Relaxed structures from a DFT study of Al on W's site in WO3 (P21/c)

They can include metastable forms and reference structures, such as a clean host or a free molecule. Learned potentials proposed many of the starting structures, and made any amorphous part.

A periodic cell (1 Al, 120 O and 39 W atoms, charge +1), relaxed in r2SCAN:
160
Lattice="5.0934 -10.3897 7.7434 -10.3788 -5.1948 -7.7494 5.4774 -10.3897 -7.7316" pbc="T T T"
O -4.752 -15.532 -13.972
Al -3.571 -14.23 -13.203
O -1.04 -16.512 -11.557
O -6.217 -11.399 -11.556
O -3.682 -14.743 -11.531
O 0.04 -18.403 -9.931
O -2.556 -18.022 -9.925
W 1.555 -14.23 -9.934
O -5.25 -13.217 -9.891
O 0.035 -13.204 -9.896
O -2.564 -12.833 -9.929
W -3.731 -14.203 -9.835
O -7.517 -10.227 -9.452
W -1.044 -22.02 -9.379
O -2.22 -20.64 -9.443
W -1.054 -16.82 -9.372
O 0.464 -15.805 -9.393
W -6.348 -11.605 -9.396
W -1.035 -11.617 -9.386
O -4.83 -10.6 -9.388
O 0.462 -10.594 -9.38
O -2.234 -10.236 -9.418
O -4.835 -15.802 -9.315
O -2.219 -15.433 -9.336
O 1.522 -19.153 -7.771
O 1.533 -13.959 -7.765
O -3.747 -13.91 -7.794
O -3.763 -8.755 -7.768
O -1.162 -22.408 -7.669
O -1.101 -17.274 -7.677
O -6.43 -12.023 -7.691
O -1.122 -12.042 -7.684
O 4.169 -12.04 -7.674
O -6.416 -6.843 -7.679
O -9.123 -5.839 -6.893
O -7.999 -5.229 -6.205
O -0.038 -20.618 -6.06
W 1.464 -19.573 -6.068
O -2.642 -15.759 -6.09
O -0.05 -15.425 -6.087
O 5.26 -15.438 -6.064
W -3.837 -14.394 -6.101
W 1.444 -14.405 -6.068
O -2.604 -10.548 -6.066
O 2.82 -10.444 -6.06
O 0.046 -10.272 -6.06
O -5.306 -10.224 -6.052
W -3.808 -9.198 -6.067
W 1.481 -9.158 -6.07
O -5.39 -4.979 -6.066
O 2.643 -20.951 -6.034
O 2.657 -15.75 -6.036
O 0.33 -23.298 -5.601
O -4.922 -12.821 -5.585
O -7.678 -7.875 -5.562
O 0.323 -7.639 -5.561
O 2.955 -23.551 -5.49
W -1.104 -22.203 -5.522
O -2.344 -18.356 -5.519
O 2.953 -18.36 -5.519
O 0.351 -18.007 -5.52
W -1.162 -16.993 -5.514
W 4.144 -16.986 -5.508
O -2.338 -13.171 -5.54
O 2.915 -13.121 -5.48
O 5.578 -12.885 -5.502
O 0.343 -12.84 -5.525
W -6.436 -11.795 -5.519
W -1.152 -11.806 -5.516
W 4.116 -11.799 -5.51
O -2.36 -7.952 -5.511
O 2.91 -7.913 -5.493
O -4.959 -7.614 -5.514
W -6.42 -6.572 -5.524
W -1.166 -6.579 -5.521
O -3.898 -14.678 -3.997
O 1.395 -19.836 -3.896
O 1.393 -14.665 -3.911
O 6.704 -14.634 -3.894
O -3.87 -9.46 -3.912
O 1.417 -9.452 -3.91
O -3.898 -4.246 -3.909
O 4.101 -21.752 -3.796
O 4.097 -16.562 -3.804
O -1.226 -16.537 -3.815
O -6.428 -11.428 -3.799
O -1.223 -11.386 -3.811
O 4.141 -11.301 -3.823
O -1.187 -6.165 -3.817
W -3.904 -14.301 -2.304
W 1.372 -19.418 -2.193
W 6.652 -19.404 -2.202
O -0.167 -18.391 -2.158
O 5.138 -18.391 -2.165
O -2.773 -18.018 -2.197
O 2.531 -18.029 -2.196
O 7.847 -18.043 -2.201
W 1.365 -14.212 -2.214
W 6.654 -14.214 -2.191
O -0.16 -13.206 -2.183
O 5.133 -13.196 -2.177
O 2.531 -12.832 -2.233
W -3.922 -9.027 -2.21
W 1.371 -9.024 -2.206
O -0.152 -8.012 -2.18
O -2.746 -7.649 -2.199
O 2.536 -7.635 -2.203
W 1.346 -3.823 -2.207
O -0.176 -2.819 -2.171
O -2.757 -2.439 -2.195
O -2.774 -12.895 -2.127
O -5.385 -13.262 -2.038
O 8.142 -20.63 -1.66
O -5.024 -15.795 -1.675
O 0.232 -15.788 -1.655
O 2.847 -15.434 -1.676
O 0.25 -10.608 -1.667
O -2.438 -10.262 -1.68
O 2.856 -10.244 -1.682
O 0.268 -5.416 -1.659
O -2.422 -5.047 -1.688
W -1.244 -16.836 -1.644
W 4.036 -16.809 -1.644
O 5.543 -15.791 -1.648
O -2.476 -15.43 -1.628
W -1.246 -11.631 -1.642
W 4.044 -11.624 -1.641
O -5.017 -10.613 -1.649
W -1.241 -6.436 -1.649
O 6.63 -19.136 -0.031
O 1.328 -13.957 -0.042
O 6.631 -13.981 -0.036
O 1.333 -8.774 -0.045
O 1.326 -3.594 -0.04
O 3.952 -17.235 0.058
O 3.927 -12.07 0.052
O -1.306 -12.036 0.067
O -1.318 -6.855 0.054
O 5.045 -10.222 1.626
O 2.411 -15.764 1.702
O 7.74 -15.749 1.735
O 5.028 -15.41 1.672
W 1.25 -14.367 1.663
W 6.555 -14.403 1.671
O 2.446 -10.572 1.696
O -0.247 -10.203 1.677
W 1.257 -9.198 1.659
O 2.486 -5.337 1.737
W 1.263 -3.988 1.669
O 2.759 -13.182 2.222
O 0.179 -12.79 2.195
O 5.447 -12.804 2.176
W -1.357 -11.797 2.231
W 3.933 -11.801 2.217
O 2.764 -7.968 2.211
O 0.173 -7.618 2.201
O 6.471 -14.627 3.831
O 1.212 -9.447 3.831
O 3.907 -11.36 3.92
W 3.829 -11.629 6.092

A periodic cell (1 Al, 120 O and 39 W atoms, charge -2, atomic moments summing to 1 μB), relaxed in r2SCAN:
160
Lattice="5.0934 -10.3897 7.7434 -10.3788 -5.1948 -7.7494 5.4774 -10.3897 -7.7316" pbc="T T T"
Al -3.716 -14.329 -13.437
O -3.645 -14.611 -11.629
O -1.05 -16.526 -11.549
O -6.4 -11.319 -11.536
O 0.036 -18.351 -9.929
O -2.564 -17.994 -9.917
W -3.775 -14.241 -9.91
W 1.591 -14.246 -9.935
O -5.255 -13.161 -9.943
O 0.05 -13.177 -9.912
O -2.599 -12.808 -9.869
O -2.228 -10.207 -9.479
W -1.064 -22.061 -9.363
O -2.221 -20.611 -9.413
W -1.074 -16.803 -9.402
O -4.856 -15.766 -9.419
O 0.44 -15.754 -9.424
O -2.24 -15.391 -9.392
W -1.079 -11.689 -9.438
W -6.374 -11.607 -9.411
O -4.858 -10.558 -9.447
O -7.529 -10.18 -9.393
O 1.445 -19.135 -7.775
O -3.815 -13.932 -7.803
O 1.54 -13.905 -7.794
O -3.767 -8.747 -7.793
O -1.101 -17.196 -7.688
O -6.379 -11.997 -7.695
O -1.129 -11.986 -7.713
O 4.173 -12.012 -7.689
O -6.451 -6.801 -7.687
O -1.092 -22.382 -7.639
O 2.595 -20.933 -6.093
W 1.42 -19.563 -6.071
O -2.705 -15.781 -6.096
W -3.862 -14.383 -6.109
W 1.56 -14.155 -6.053
O 2.604 -10.578 -6.064
O 5.221 -10.143 -6.076
W 1.443 -9.189 -6.075
O -5.368 -5.006 -6.066
O -0.099 -20.582 -6.01
O 2.591 -15.732 -6.04
O 5.208 -15.371 -6.03
O -0.06 -15.347 -6.03
O -2.7 -10.575 -6.027
O -5.337 -10.181 -5.998
O -0.08 -10.184 -6.022
W -3.795 -8.917 -6.041
O 2.908 -23.533 -5.889
O -8.039 -5.396 -5.942
O -2.316 -18.322 -5.581
O 2.913 -18.349 -5.553
O -2.355 -13.203 -5.565
O 2.982 -13.117 -5.588
O 0.303 -12.777 -5.606
W -1.299 -11.708 -5.56
W 4.277 -11.586 -5.56
O -2.287 -7.956 -5.605
O 2.92 -7.966 -5.568
O -4.955 -7.583 -5.62
O 0.352 -7.577 -5.55
W -1.046 -6.424 -5.553
W -1.145 -22.192 -5.485
O 0.328 -17.972 -5.519
W 4.052 -16.927 -5.53
W -1.053 -16.796 -5.549
O -4.941 -12.809 -5.543
O 5.659 -12.775 -5.535
W -6.339 -11.639 -5.543
O -7.601 -8.019 -5.534
W -6.664 -6.444 -5.549
O 0.29 -23.214 -5.368
O -3.903 -14.671 -3.952
O 3.947 -21.887 -3.881
O 1.404 -19.796 -3.913
O 1.412 -14.589 -3.918
O 6.708 -14.623 -3.893
O -3.86 -9.38 -3.92
O 1.437 -9.4 -3.925
O -3.875 -4.228 -3.921
O -1.24 -16.501 -3.822
O 4.038 -16.546 -3.813
O -6.479 -11.4 -3.806
O -1.277 -11.369 -3.832
O 4.116 -11.304 -3.829
O -1.218 -6.15 -3.825
W -3.872 -14.291 -2.26
W 1.397 -19.446 -2.192
W 6.625 -19.429 -2.189
O -0.148 -18.351 -2.154
O 5.144 -18.344 -2.182
O -2.774 -17.982 -2.167
O 2.519 -17.987 -2.17
W 1.333 -14.238 -2.203
W 6.675 -14.239 -2.178
O -0.155 -13.163 -2.197
O 5.153 -13.165 -2.172
O -2.767 -12.824 -2.171
O 2.518 -12.799 -2.182
W -3.957 -9.036 -2.201
W 1.386 -9.048 -2.205
O -0.143 -7.973 -2.175
O -2.775 -7.603 -2.153
O 2.512 -7.593 -2.151
W 1.34 -3.846 -2.19
O -0.141 -2.75 -2.181
O -2.753 -2.401 -2.199
O 7.832 -18.011 -2.114
O -5.363 -13.191 -2.025
O 5.506 -20.966 -1.774
O 0.243 -10.57 -1.766
O 8.134 -20.596 -1.668
W -1.262 -16.878 -1.666
W 4.015 -16.808 -1.663
O 0.219 -15.752 -1.69
O 5.525 -15.753 -1.68
O -2.451 -15.385 -1.652
O 2.849 -15.392 -1.68
W 4.008 -11.674 -1.673
W -1.272 -11.614 -1.707
O -5.044 -10.565 -1.704
O -2.437 -10.2 -1.685
O 2.865 -10.204 -1.7
W -1.266 -6.476 -1.675
O 0.236 -5.367 -1.704
O -2.418 -5.006 -1.704
O -5.032 -15.722 -1.615
O 1.295 -8.77 -0.051
O 6.557 -19.179 -0.047
O 1.303 -13.956 -0.042
O 6.621 -13.921 -0.04
O 3.953 -12.024 0.045
O -1.234 -11.944 0.018
O -1.322 -6.809 0.044
O 1.305 -3.567 -0.028
O 3.988 -17.185 0.054
O -3.368 -13.424 0.636
O 2.406 -15.778 1.683
O 7.672 -15.757 1.682
O 5.024 -15.323 1.735
W 1.234 -14.386 1.663
W 6.695 -14.258 1.687
O 2.384 -10.57 1.687
O 4.992 -10.183 1.66
W 1.362 -9.049 1.682
O 2.409 -5.404 1.696
W 1.26 -3.989 1.679
O -0.278 -10.156 1.761
W -1.276 -11.658 2.116
O 2.77 -7.955 2.125
O 2.748 -13.173 2.206
O 0.145 -12.809 2.179
O 5.419 -12.761 2.194
W 3.9 -11.773 2.218
O 0.105 -7.583 2.16
O 6.515 -14.587 3.836
O 1.248 -9.369 3.821
O 3.879 -11.327 3.924
W 3.828 -11.616 6.079

A periodic cell (120 O and 40 W atoms), relaxed in r2SCAN:
160
Lattice="5.0934 -10.3897 7.7434 -10.3788 -5.1948 -7.7494 5.4774 -10.3897 -7.7316" pbc="T T T"
W -3.555 -14.315 -13.815
O -3.664 -14.596 -11.659
O -1.037 -16.562 -11.564
O -6.321 -11.369 -11.565
W -3.738 -14.19 -9.95
W 1.545 -14.198 -9.951
O 0.019 -18.394 -9.928
O -2.583 -17.993 -9.92
O -5.268 -13.201 -9.93
O 0.02 -13.203 -9.929
O -2.584 -12.791 -9.922
W -1.059 -21.988 -9.397
O -2.216 -20.59 -9.422
W -1.059 -16.789 -9.406
O -4.812 -15.801 -9.434
O 0.472 -15.798 -9.434
O -2.214 -15.391 -9.424
W -6.344 -11.596 -9.41
W -1.06 -11.596 -9.404
O -4.817 -10.601 -9.442
O -7.503 -10.2 -9.421
O -2.214 -10.197 -9.423
O 1.483 -19.163 -7.784
O -3.794 -13.961 -7.791
O 1.508 -13.961 -7.785
O -3.78 -8.767 -7.792
O -1.114 -22.401 -7.689
O -1.101 -17.195 -7.696
O -6.379 -12.002 -7.7
O -1.108 -12.012 -7.696
O 4.185 -12.002 -7.687
O -6.405 -6.816 -7.695
O 2.6 -20.968 -6.063
W 1.435 -19.589 -6.078
O -2.685 -15.778 -6.071
O 2.603 -15.781 -6.069
W -3.851 -14.395 -6.086
W 1.55 -14.317 -6.067
O -2.685 -10.591 -6.081
W 1.436 -9.201 -6.073
W -3.726 -9.115 -6.072
O -7.971 -5.385 -6.083
O -5.382 -4.986 -6.056
O -0.095 -20.57 -6.042
O -0.065 -15.358 -6.012
O 5.195 -15.38 -6.041
O 2.599 -10.583 -6.049
O -5.349 -10.162 -6.01
O -0.096 -10.182 -6.043
O 5.22 -10.159 -6.007
O 2.966 -23.534 -5.597
O 0.351 -23.166 -5.554
O 2.953 -18.376 -5.557
O -2.317 -18.346 -5.6
O -2.332 -13.184 -5.564
O 2.973 -13.152 -5.592
O -4.925 -12.785 -5.55
O -7.624 -7.984 -5.565
O -2.32 -7.955 -5.605
O -4.937 -7.587 -5.561
W -1.17 -22.185 -5.528
O 0.355 -17.978 -5.54
W 4.124 -16.994 -5.523
W -1.084 -16.878 -5.543
O 0.354 -12.785 -5.546
O 5.643 -12.788 -5.537
W -1.167 -11.799 -5.532
W -6.362 -11.682 -5.548
W 4.202 -11.694 -5.536
O 2.95 -7.985 -5.549
O 0.355 -7.59 -5.538
W -6.453 -6.601 -5.539
W -1.077 -6.483 -5.542
O 1.414 -19.807 -3.917
O -3.875 -14.619 -3.927
O 1.44 -14.605 -3.914
O 6.7 -14.618 -3.91
O -3.848 -9.402 -3.92
O 1.413 -9.419 -3.916
O -3.87 -4.23 -3.925
O 4.069 -21.75 -3.818
O -1.221 -16.552 -3.823
O 4.057 -16.567 -3.816
O -6.498 -11.363 -3.826
O -1.232 -11.373 -3.826
O 4.074 -11.364 -3.816
O -1.219 -6.168 -3.821
W 1.351 -19.389 -2.21
W 6.642 -19.388 -2.199
O -0.176 -18.392 -2.189
O 5.114 -18.394 -2.184
O -2.775 -17.988 -2.179
O 2.509 -17.994 -2.173
O 7.797 -17.989 -2.161
W -3.935 -14.198 -2.218
W 1.356 -14.191 -2.206
W 6.639 -14.196 -2.204
O -5.461 -13.205 -2.194
O -0.173 -13.201 -2.197
O 5.112 -13.202 -2.183
O -2.778 -12.8 -2.187
O 2.511 -12.795 -2.171
W -3.931 -8.997 -2.211
W 1.353 -9.001 -2.208
O -0.172 -8.005 -2.189
O -2.774 -7.601 -2.17
O 2.512 -7.605 -2.176
W 1.357 -3.803 -2.206
O -0.17 -2.811 -2.191
O -2.77 -2.413 -2.187
O 5.566 -20.996 -1.698
O 8.165 -20.589 -1.668
W -1.253 -16.791 -1.659
W 4.037 -16.79 -1.659
O -5.005 -15.801 -1.699
O 0.276 -15.799 -1.693
O 5.563 -15.793 -1.686
O -2.406 -15.391 -1.685
O 2.876 -15.397 -1.675
W -1.253 -11.596 -1.673
W 4.039 -11.598 -1.653
O -5.007 -10.607 -1.699
O 0.276 -10.603 -1.702
O -2.409 -10.2 -1.688
O 2.881 -10.201 -1.68
W -1.25 -6.404 -1.657
O 0.278 -5.41 -1.694
O -2.407 -5.009 -1.68
O -3.976 -13.957 -0.058
O 6.586 -19.168 -0.036
O 1.297 -13.966 -0.048
O 6.599 -13.957 -0.042
O -1.292 -12 0.038
O 1.317 -8.764 -0.05
O 1.302 -3.58 -0.043
O 3.997 -17.196 0.051
O 3.984 -12.018 0.053
O -1.296 -6.823 0.05
O 2.408 -15.774 1.678
O 7.693 -15.778 1.676
O 5.029 -15.355 1.737
W 1.242 -14.393 1.658
W 6.647 -14.305 1.678
O 2.412 -10.589 1.667
O -0.254 -10.163 1.73
O 5.001 -10.183 1.688
W 1.362 -9.117 1.671
O 2.408 -5.394 1.681
W 1.248 -4.007 1.662
O 2.78 -7.961 2.138
O 2.759 -13.18 2.188
O 0.168 -12.785 2.191
O 5.446 -12.782 2.198
W 3.924 -11.797 2.216
W -1.278 -11.692 2.192
O 0.164 -7.588 2.197
O 6.533 -14.603 3.83
O 1.254 -9.404 3.826
O 3.867 -11.362 3.92
W 3.844 -11.596 6.078

A periodic cell (1 Al, 120 O and 39 W atoms, atomic moments summing to 0.9 μB), relaxed in r2SCAN:
160
Lattice="5.0934 -10.3897 7.7434 -10.3788 -5.1948 -7.7494 5.4774 -10.3897 -7.7316" pbc="T T T"
O -4.627 -14.875 -14.755
Al -3.435 -14.171 -13.402
O -3.764 -14.642 -11.67
O -6.243 -11.347 -11.555
O -0.961 -16.568 -11.54
O -2.573 -18.002 -9.956
O -2.569 -12.816 -9.981
O 0.032 -18.402 -9.89
W -3.733 -14.195 -9.949
W 1.547 -14.211 -9.939
O -5.257 -13.201 -9.896
O 0.026 -13.203 -9.911
O -2.215 -20.606 -9.461
O -2.224 -15.413 -9.457
O -7.5 -10.196 -9.46
O -2.217 -10.211 -9.463
W -1.043 -21.994 -9.398
W -1.053 -16.808 -9.404
O -4.824 -15.799 -9.421
O 0.468 -15.796 -9.391
W -6.336 -11.585 -9.416
W -1.034 -11.587 -9.413
O -4.811 -10.592 -9.401
O 0.486 -10.593 -9.392
O 1.561 -19.151 -7.783
O -3.743 -13.964 -7.82
O 1.534 -13.969 -7.781
O -3.732 -8.753 -7.799
O -1.106 -22.392 -7.688
O -1.16 -17.235 -7.702
O -6.43 -12.001 -7.708
O -1.139 -12 -7.709
O 4.145 -12.005 -7.679
O -6.467 -6.803 -7.688
O -0.035 -20.565 -6.07
W 1.492 -19.55 -6.074
O -2.69 -15.794 -6.057
O -0.134 -15.403 -6.139
O 5.215 -15.327 -6.053
W -3.823 -14.378 -6.111
W 1.34 -14.386 -6.08
O 2.885 -10.465 -6.064
O 0.112 -10.259 -6.056
O -5.307 -10.205 -6.096
W 1.503 -9.109 -6.072
W -3.901 -9.047 -6.072
O 2.654 -20.939 -6.015
O 2.585 -15.754 -6.01
O -2.582 -10.516 -6
O -7.915 -5.307 -5.911
O 5.676 -12.651 -5.678
O 0.371 -17.965 -5.575
O -2.31 -13.184 -5.579
O -4.909 -12.783 -5.602
O 0.356 -12.807 -5.598
O -4.913 -7.577 -5.642
O 0.393 -7.604 -5.61
O 3.073 -23.513 -5.49
O 0.426 -23.178 -5.522
W -1.05 -22.174 -5.518
O -2.313 -18.392 -5.511
O 2.977 -18.342 -5.527
W -1.173 -17.002 -5.526
W 4.125 -16.926 -5.528
W 4.01 -11.887 -5.536
W -6.419 -11.761 -5.548
W -1.23 -11.725 -5.549
O -7.607 -7.967 -5.525
O -2.293 -7.967 -5.529
O 3.004 -7.938 -5.525
W -1.158 -6.564 -5.543
W -6.593 -6.451 -5.543
O 2.953 -13.267 -5.409
O -3.871 -14.593 -3.957
O 1.386 -19.791 -3.912
O 1.319 -14.652 -3.911
O 6.655 -14.577 -3.922
O -3.896 -9.402 -3.927
O 1.448 -9.414 -3.928
O -3.883 -4.219 -3.917
O 4.168 -21.707 -3.803
O -1.197 -16.549 -3.827
O 4.108 -16.541 -3.812
O -6.445 -11.366 -3.837
O -1.207 -11.411 -3.816
O 4.126 -11.375 -3.849
O -1.151 -6.17 -3.834
W 1.361 -19.386 -2.202
W 6.655 -19.384 -2.213
O -0.178 -18.393 -2.15
O 5.121 -18.397 -2.161
O -2.78 -17.995 -2.222
O 2.52 -17.994 -2.207
O 7.811 -17.993 -2.201
W -3.942 -14.236 -2.247
W 1.351 -14.21 -2.212
W 6.649 -14.199 -2.205
O -5.463 -13.229 -2.155
O 5.114 -13.209 -2.154
O 2.511 -12.817 -2.241
W -3.914 -9.006 -2.217
W 1.379 -8.998 -2.22
O -0.16 -8.012 -2.181
O -2.756 -7.61 -2.214
O 2.527 -7.6 -2.212
W 1.354 -3.811 -2.218
O -0.185 -2.831 -2.162
O -2.772 -2.414 -2.187
O -0.182 -13.213 -2.143
O -2.803 -12.838 -2.077
O -5.008 -15.834 -1.752
O 8.171 -20.596 -1.707
W -1.259 -16.802 -1.652
W 4.042 -16.796 -1.664
O 5.561 -15.794 -1.667
O -2.437 -15.406 -1.693
O 2.865 -15.409 -1.704
W -1.233 -11.606 -1.655
W 4.042 -11.61 -1.678
O -5.001 -10.607 -1.684
O 0.277 -10.599 -1.7
O -2.41 -10.219 -1.717
O 2.872 -10.218 -1.718
W -1.236 -6.413 -1.666
O 0.287 -5.416 -1.671
O -2.4 -5.017 -1.727
O 0.254 -15.799 -1.647
O 1.364 -13.963 -0.053
O 6.648 -13.967 -0.05
O 1.365 -8.752 -0.068
O 1.36 -3.574 -0.062
O 6.673 -19.145 -0.044
O 3.959 -17.211 0.042
O 3.948 -12.014 0.03
O -1.33 -6.802 0.043
O -4.075 -14.139 0.082
O -1.28 -11.975 0.062
W 1.286 -9.146 1.645
O 2.457 -15.765 1.713
O 7.742 -15.761 1.711
O -0.21 -15.379 1.666
O 5.042 -15.39 1.653
W 1.276 -14.355 1.657
W 6.572 -14.405 1.654
O 2.435 -10.553 1.696
O 5.027 -10.173 1.658
O -0.241 -10.132 1.657
O 2.437 -5.341 1.706
W 1.274 -3.944 1.654
O 5.484 -12.769 2.15
O 0.177 -7.545 2.142
O 2.817 -13.183 2.184
O 0.255 -12.741 2.161
W 3.959 -11.781 2.198
W -1.283 -11.738 2.219
O 2.785 -7.951 2.197
O 6.469 -14.616 3.818
O 1.21 -9.4 3.812
O 3.898 -11.385 3.911
W 3.831 -11.617 6.07

A periodic cell (1 Al, 120 O and 39 W atoms, charge +2, atomic moments summing to 0.9 μB), relaxed in r2SCAN:
160
Lattice="5.0934 -10.3897 7.7434 -10.3788 -5.1948 -7.7494 5.4774 -10.3897 -7.7316" pbc="T T T"
O -4.713 -15.383 -14.054
Al -3.561 -14.045 -13.13
O -1.026 -16.518 -11.573
O -3.691 -14.749 -11.552
O -6.258 -11.37 -11.545
O 0.045 -18.4 -9.939
O -2.559 -18.014 -9.926
W 1.566 -14.233 -9.929
O -5.233 -13.206 -9.888
O 0.042 -13.202 -9.893
O -2.555 -12.836 -9.943
W -3.721 -14.204 -9.836
O -2.223 -20.631 -9.456
W -1.046 -22.01 -9.373
W -1.046 -16.826 -9.373
O 0.463 -15.801 -9.391
O -2.217 -15.435 -9.357
W -6.35 -11.599 -9.386
W -1.019 -11.625 -9.383
O -4.837 -10.593 -9.383
O 0.466 -10.592 -9.371
O -7.523 -10.223 -9.435
O -2.235 -10.244 -9.421
O -4.834 -15.801 -9.333
O 1.523 -19.157 -7.769
O 1.541 -13.972 -7.752
O -3.74 -13.922 -7.798
O -3.749 -8.767 -7.75
O -1.173 -22.39 -7.664
O -1.106 -17.276 -7.679
O -1.106 -12.056 -7.682
O -6.424 -12.018 -7.682
O 4.154 -12.028 -7.652
O -6.403 -6.82 -7.657
O -9.139 -5.778 -6.738
O -8.039 -5.167 -6.232
W 1.458 -19.571 -6.066
O -2.668 -15.787 -6.083
O -0.095 -15.423 -6.105
W 1.412 -14.453 -6.066
W -3.835 -14.4 -6.101
O -2.602 -10.604 -6.081
O 2.796 -10.489 -6.053
O 0.041 -10.269 -6.059
W -3.766 -9.243 -6.059
W 1.467 -9.146 -6.064
O -5.403 -4.97 -6.069
O 2.63 -20.954 -6.017
O -0.066 -20.577 -6.048
O 2.628 -15.787 -6.03
O 5.245 -15.408 -6.045
O -5.305 -10.212 -6.04
O 0.332 -23.198 -5.592
O -4.9 -12.81 -5.584
O 5.606 -12.807 -5.564
O -7.644 -7.858 -5.59
O 0.347 -7.623 -5.573
O 3.014 -23.532 -5.511
W -1.155 -22.154 -5.514
O -2.335 -18.387 -5.518
O 2.97 -18.372 -5.518
O 0.361 -17.985 -5.519
W -1.176 -17.013 -5.506
W 4.148 -16.993 -5.506
O -2.301 -13.207 -5.542
O 0.391 -12.838 -5.518
W 4.032 -11.856 -5.513
W -6.418 -11.788 -5.515
W -1.125 -11.837 -5.514
O -2.319 -7.993 -5.516
O 2.933 -7.938 -5.495
O -4.88 -7.617 -5.462
W -6.328 -6.612 -5.526
W -1.17 -6.582 -5.523
O 2.936 -13.219 -5.407
O -3.9 -14.676 -3.99
O 1.385 -19.82 -3.887
O 1.357 -14.691 -3.91
O 6.7 -14.595 -3.909
O -3.847 -9.479 -3.908
O 1.419 -9.446 -3.916
O -3.894 -4.239 -3.906
O 4.128 -21.737 -3.797
O 4.098 -16.568 -3.803
O -1.237 -16.549 -3.808
O -6.415 -11.429 -3.796
O -1.211 -11.402 -3.816
O 4.132 -11.328 -3.837
O -1.185 -6.18 -3.819
W -3.898 -14.291 -2.299
W 1.389 -19.423 -2.181
W 6.657 -19.399 -2.203
O 5.138 -18.393 -2.153
O -2.772 -18.014 -2.175
O 2.535 -18.028 -2.187
O 7.849 -18.039 -2.198
W 1.365 -14.217 -2.217
W 6.659 -14.208 -2.195
O -0.159 -13.208 -2.169
O 5.131 -13.198 -2.17
O 2.532 -12.842 -2.244
W -3.913 -9.031 -2.207
W 1.382 -9.023 -2.21
O -0.143 -8.012 -2.169
O -2.742 -7.65 -2.193
O 2.547 -7.636 -2.201
W 1.348 -3.824 -2.197
O -2.75 -2.44 -2.178
O -0.163 -18.38 -2.121
O -2.77 -12.892 -2.128
O -0.173 -2.811 -2.147
O -5.382 -13.26 -2.015
O 8.148 -20.631 -1.669
O 5.547 -15.788 -1.661
O 2.844 -15.437 -1.682
O 0.259 -10.603 -1.67
O -2.433 -10.26 -1.679
O 2.856 -10.251 -1.697
O 0.266 -5.412 -1.663
O -2.42 -5.051 -1.69
W -1.239 -16.842 -1.638
W 4.043 -16.805 -1.643
O -5.015 -15.79 -1.621
O 0.224 -15.78 -1.646
O -2.483 -15.433 -1.608
W -1.234 -11.625 -1.64
W 4.049 -11.628 -1.641
O -5.017 -10.608 -1.644
W -1.236 -6.441 -1.644
O 6.643 -19.146 -0.026
O 1.341 -13.968 -0.032
O 6.618 -13.978 -0.036
O 1.361 -8.77 -0.043
O 1.333 -3.592 -0.032
O 3.959 -17.219 0.063
O 3.926 -12.063 0.054
O -1.289 -12.023 0.069
O -1.307 -6.844 0.063
O 5.033 -10.207 1.634
O 2.391 -15.789 1.72
O 7.701 -15.761 1.733
O 5.003 -15.393 1.683
W 1.26 -14.363 1.672
W 6.526 -14.388 1.669
O 2.438 -10.58 1.711
O -0.248 -10.17 1.669
W 1.282 -9.175 1.662
W 1.264 -3.987 1.679
O 2.482 -5.336 1.753
O 2.78 -13.195 2.22
O 0.21 -12.771 2.189
O 5.459 -12.786 2.174
W 3.933 -11.79 2.224
W -1.306 -11.749 2.226
O 2.784 -7.971 2.213
O 0.193 -7.6 2.196
O 6.469 -14.612 3.838
O 1.211 -9.441 3.83
O 3.919 -11.367 3.931
W 3.837 -11.626 6.103

A periodic cell (1 Al, 48 O and 15 W atoms, atomic moments summing to 0.9 μB), relaxed in r2SCAN:
64
Lattice="0 -10.3897 0 10.5708 0 0.0118 5.0934 -5.1948 7.7434" pbc="T T T"
O 9.317 -6.822 0.028
O 6.532 -3.454 0.107
O 3.971 -1.56 0.065
O 7.713 -10.642 1.581
O 10.387 -10.267 1.632
W 6.576 -9.234 1.599
Al 1.33 -9.122 1.6
O 2.508 -5.391 1.568
W 1.308 -4.046 1.605
O 2.36 -10.553 1.712
O 5.025 -10.194 1.719
O 7.647 -5.386 1.685
O 10.386 -5.158 1.703
O 5.078 -4.976 1.747
O 2.829 -7.994 1.915
W 9.36 -11.684 2.07
O 8.127 -8.051 2.061
O 5.54 -7.608 2.106
W 3.992 -6.64 2.102
W 8.987 -6.435 2.142
O 2.754 -2.798 2.124
O 8.036 -2.816 2.139
O 10.714 -2.525 2.117
W 3.707 -11.618 2.18
W 6.437 -3.78 2.217
O 10.835 -7.683 2.308
O 5.392 -2.328 2.331
O 11.178 -8.555 3.286
O 9.193 -11.385 3.812
O 6.597 -9.439 3.763
O 3.841 -6.314 3.835
O 11.863 -4.287 3.774
O 3.727 -11.311 3.917
O 9.066 -6.217 3.888
O 6.541 -4.268 3.933
O 10.226 -13.253 5.461
O 4.868 -13.192 5.465
O 7.592 -12.765 5.549
W 6.594 -9.134 5.489
O 4.925 -8.097 5.488
O 12.818 -7.687 5.527
W 11.875 -3.958 5.498
O 12.873 -12.827 5.565
O 7.554 -7.593 5.573
O 10.109 -8.044 5.691
O 10.73 -10.579 5.796
W 6.387 -14.09 5.865
W 9.269 -11.742 5.899
O 5.341 -10.63 5.949
O 8.012 -10.235 5.943
W 3.949 -6.596 5.947
O 5.318 -5.429 5.986
O 10.598 -5.426 5.962
O 13.235 -5.115 5.955
W 14.366 -11.583 6.054
O 13.198 -10.2 6.126
W 11.636 -8.907 6.139
W 9.061 -6.384 6.082
O 7.921 -4.992 6.079
O 11.656 -14.056 7.619
O 6.308 -13.901 7.628
O 9.253 -11.949 7.639
O 6.378 -8.858 7.633
O 14.38 -6.901 7.692
